Relaxed structures: WO3

In WO3, one W atom in 8 was replaced by Li, Zn or Ir. All runs used one cell of 32 atoms, in which the atoms and the lattice relaxed.

Li substituting for W in WO3 (P-421m), 1 in 8, relaxed in r2SCAN:
32
Lattice="-0.0361 0.0361 7.416 7.7113 0.0105 3.6723 -0.0255 7.7473 3.7437" pbc="T T T"
O 2.139 1.722 1.912
W 2.248 1.613 3.613
O 0.042 5.82 3.754
O 3.925 1.917 4.039
O 0.269 2.065 4.268
O 1.796 3.592 4.268
O 0.487 3.374 4.603
O 6.167 1.855 5.611
O 5.87 5.713 5.607
O 1.988 6.067 5.589
O 1.912 0.046 7.008
O 3.814 1.949 7.008
O 0.004 1.943 7.15
O 1.917 3.857 7.15
Li 1.911 1.95 7.447
W 5.474 2.053 7.354
O 5.752 3.829 7.426
W 1.782 5.54 7.419
O 0.004 5.766 7.48
O 3.869 5.806 7.466
W 5.645 5.938 7.48
O 5.776 7.713 7.466
O 1.918 7.683 7.783
O 5.505 1.883 9.262
O 5.86 5.723 9.313
O 1.98 5.441 9.355
W 6.032 2.089 11.091
W 1.782 6.135 11.098
O 5.806 3.867 11.153
O 3.851 5.803 11.174
W 5.64 5.943 11.189
O 5.78 7.732 11.174

Li substituting for W in WO3 (P-421m), 1 in 8, relaxed in PBEsol:
32
Lattice="-0.0358 0.0358 7.4518 7.6816 0.0124 3.6901 -0.0234 7.7174 3.7616" pbc="T T T"
O 2.128 1.719 1.912
W 2.228 1.619 3.618
O 0.036 5.784 3.778
O 3.91 1.923 4.047
O 0.259 2.06 4.28
O 1.787 3.588 4.28
O 0.478 3.369 4.632
O 6.132 1.863 5.63
O 5.836 5.705 5.639
O 1.97 6.033 5.617
O 1.911 0.041 7.052
O 3.806 1.936 7.052
O 0.012 1.929 7.19
O 1.918 3.835 7.19
W 5.473 2.028 7.388
W 1.793 5.528 7.449
Li 1.91 1.937 7.479
O 5.744 3.824 7.468
O -0.004 5.748 7.517
O 3.85 5.779 7.504
W 5.644 5.897 7.524
O 5.762 7.691 7.504
O 1.901 7.655 7.809
O 5.496 1.889 9.307
O 1.961 5.432 9.392
O 5.822 5.719 9.364
W 6 2.066 11.139
W 1.795 6.091 11.149
O 5.781 3.864 11.207
O 3.828 5.776 11.234
O 5.765 7.713 11.234
W 5.638 5.903 11.253

Ir substituting for W in WO3 (P-421m), 1 in 8, spin-polarized, relaxed in r2SCAN:
32
Lattice="0.002 -0.002 7.7402 7.5655 0.0013 3.8721 0.0033 7.5636 3.8681" pbc="T T T"
W 2.009 1.774 3.689
O 5.658 0.038 3.833
O 0.03 1.905 3.902
O 3.808 1.896 3.892
O 1.879 3.754 3.902
W 5.809 2.019 4.071
W 1.762 5.572 4.072
O 1.926 1.858 5.824
O 5.728 1.921 5.833
O 1.861 5.65 5.839
W 5.543 5.807 7.502
Ir 1.986 1.797 7.63
O 5.682 0.027 7.709
O 0.043 1.869 7.744
O 3.831 1.87 7.732
O 1.915 3.741 7.744
O 5.674 3.819 7.743
O 3.749 5.689 7.701
O 7.531 5.676 7.743
O 1.891 7.539 7.76
W 5.777 2.023 7.945
W 1.767 5.538 7.939
O 5.646 5.705 9.615
O 1.951 1.833 9.651
O 5.699 1.924 9.711
O 1.866 5.619 9.701
W 5.548 5.803 11.373
O 5.697 3.809 11.612
O 3.76 5.665 11.577
O 7.542 5.653 11.612
O 1.917 7.516 11.6
O 5.651 5.699 13.487

Ir substituting for W in WO3 (P-421m), 1 in 8, spin-polarized, relaxed in PBEsol:
32
Lattice="0.0017 -0.0017 7.6785 7.5643 0.001 3.841 0.0027 7.5626 3.8375" pbc="T T T"
W 1.961 1.822 3.724
O 5.669 0.025 3.804
O 0.022 1.896 3.866
O 3.813 1.895 3.863
O 1.887 3.761 3.866
W 5.754 1.993 4.005
W 1.789 5.616 4.005
O 1.93 1.853 5.769
O 5.717 1.903 5.794
O 1.88 5.644 5.796
W 5.571 5.777 7.456
O 5.678 0.02 7.646
Ir 1.946 1.836 7.607
O 3.76 5.676 7.642
O 0.044 1.875 7.69
O 3.811 1.879 7.688
O 1.907 3.739 7.69
O 5.675 3.81 7.671
O 7.538 5.673 7.671
O 1.891 7.532 7.701
W 5.731 1.995 7.846
W 1.792 5.592 7.843
O 5.664 5.684 9.527
O 1.937 1.846 9.582
O 5.703 1.904 9.637
O 1.882 5.628 9.632
W 5.572 5.776 11.297
O 5.692 3.802 11.51
O 3.765 5.667 11.483
O 7.546 5.656 11.51
O 1.907 7.534 11.526
O 5.667 5.681 13.366
